Tetragonal MgTi2Ir2 from first principles

The starting structure is a calculated one from the Alexandria database (agm002995873).

Structure relaxed by r2SCAN in our DFT code. Also run on that structure: the hybrid HSE06 (our DFT code). Relaxed separately: PBEsol (our DFT code) and the machine-learned potential MACE-MPA-0.

Computing times, on virtual CPUs of a shared AMD EPYC server
Method | k-points | One run
r2SCAN (our DFT code) | 5×5×11 | 38 s on 1 CPU
r2SCAN (VASP) | 5×5×11 | not given
PBEsol (our DFT code) | 5×5×11 | 38 s on 1 CPU
r2SCAN+SOC (our DFT code) | 5×5×11 | 48 s on 2 CPUs
HSE06 (our DFT code) | 5×5×10 | 43 s on 8 CPUs
MACE-MPA-0 | n/a | under 1 s on 1 CPU
One run is the wall time to compute the 10-atom cell from scratch, at fixed geometry with those k-points, plus any analysis of its bands, orbitals and charges, which differs between methods.

HSE06 tends to make a metal's bands too wide and its moments too large, so a GGA is often nearer to measurement. The density of states is a broadened average over interpolated bands, and can be 20% or more from the value at the Fermi level itself.

Property | r2SCAN | HSE06 | PBEsol | MACE-MPA-0
Formation energy (eV/atom) | −0.745 | n/a | −0.644 | −0.668
Volume per atom (Å³) | 16.34 | n/a | 16.08 | 16.32
Bulk modulus (GPa) | n/a | n/a | 176 | 142
Density of states at E_F (states/eV per atom) | 0.62 | 0.46 | 0.70 | n/a
Shear modulus (GPa) | n/a | n/a | 55 | 41
Debye temperature from elasticity (K) | n/a | n/a | 305 | 266
Highest phonon at Γ (cm⁻¹) | n/a | n/a | 332 | 275

It has no band gap in r2SCAN. It has none in HSE06 either.

At 0 K, PBEsol finds no imaginary vibration at the zone centre.

The crystal is tetragonal (P4/mbm). Its primitive cell in POSCAR format:
MgTi2Ir2
1.0
7.4567 0 0
0 7.4567 0
0 0 2.9396
Mg Ti Ir
2 4 4
Direct
0 0 0
0.5 0.5 0
0.1539 0.6539 0.5
0.8461 0.3461 0.5
0.3461 0.1539 0.5
0.6539 0.8461 0.5
0.3586 0.8586 0
0.6414 0.1414 0
0.1414 0.3586 0
0.8586 0.6414 0